Relaxed structures: In2CuSn

In In2CuSn, every Cu atom was replaced by Co, Ni, Pd or Au. Each began in the structure of In2CuSn, and the atoms and the lattice relaxed within its symmetry.

In2CuSn (P3m1), unstable to distortion according to a learned potential, relaxed in PBE (VASP):
{"group": "P3m1", "cell": {"a": 3.462, "c": 9.174}, "sites": [["Cu", "1a", 0, 0, 0.251], ["In", "1a", 0, 0, 0.7456], ["In", "1b", "1/3", "2/3", 0.4571], ["Sn", "1b", "1/3", "2/3", 0.0463]]}

In2AuSn (P3m1), held on the lattice of In2CuSn, relaxed in PBE (VASP):
{"group": "P3m1", "cell": {"a": 3.462, "c": 9.173}, "sites": [["Au", "1a", 0, 0, 0.2521], ["In", "1a", 0, 0, 0.7463], ["In", "1b", "1/3", "2/3", 0.4734], ["Sn", "1b", "1/3", "2/3", 0.0281]]}
